Relaxed structures: Pd3In

In Pd3In, one In atom in 8 was replaced by V or As. All runs used one cell of 32 atoms, in which the atoms and the lattice relaxed.

V substituting for In in Pd3In (I4/mmm), 1 in 8, spin-polarized, relaxed in r2SCAN:
{"group": "I4/mmm", "cell": {"a": 8.159, "c": 15.211}, "sites": [["In", "2a", 0, 0, 0], ["In", "4c", 0, 0.5, 0], ["In", "8f", 0.25, 0.25, 0.25], ["Pd", "4d", 0, 0.5, 0.25], ["Pd", "4e", 0, 0, 0.2479], ["Pd", "8h", 0.2424, 0.2424, 0.5], ["Pd", "16n", 0, 0.2458, 0.3755], ["Pd", "16n", 0, 0.251, 0.123], ["V", "2b", 0, 0, 0.5]]}

V substituting for In in Pd3In (I4/mmm), 1 in 8, spin-polarized, relaxed in PBEsol:
{"group": "I4/mmm", "cell": {"a": 8.075, "c": 15.171}, "sites": [["In", "2a", 0, 0, 0], ["In", "4c", 0, 0.5, 0], ["In", "8f", 0.25, 0.25, 0.25], ["Pd", "4d", 0, 0.5, 0.25], ["Pd", "4e", 0, 0, 0.2472], ["Pd", "8h", 0.241, 0.241, 0.5], ["Pd", "16n", 0, 0.2441, 0.376], ["Pd", "16n", 0, 0.2514, 0.1227], ["V", "2b", 0, 0, 0.5]]}

As substituting for In in Pd3In (I4/mmm), 1 in 8, relaxed in r2SCAN:
{"group": "I4/mmm", "cell": {"a": 8.276, "c": 14.832}, "sites": [["As", "2b", 0, 0, 0.5], ["In", "2a", 0, 0, 0], ["In", "4c", 0, 0.5, 0], ["In", "8f", 0.25, 0.25, 0.25], ["Pd", "4d", 0, 0.5, 0.25], ["Pd", "4e", 0, 0, 0.2515], ["Pd", "8h", 0.2409, 0.2409, 0], ["Pd", "16n", 0, 0.2438, 0.3815], ["Pd", "16n", 0, 0.2508, 0.1273]]}

As substituting for In in Pd3In (I4/mmm), 1 in 8, relaxed in PBEsol:
{"group": "I4/mmm", "cell": {"a": 8.208, "c": 14.753}, "sites": [["As", "2b", 0, 0, 0.5], ["In", "2a", 0, 0, 0], ["In", "4c", 0, 0.5, 0], ["In", "8f", 0.25, 0.25, 0.25], ["Pd", "4d", 0, 0.5, 0.25], ["Pd", "4e", 0, 0, 0.2514], ["Pd", "8h", 0.2419, 0.2419, 0], ["Pd", "16n", 0, 0.2437, 0.3813], ["Pd", "16n", 0, 0.2507, 0.127]]}
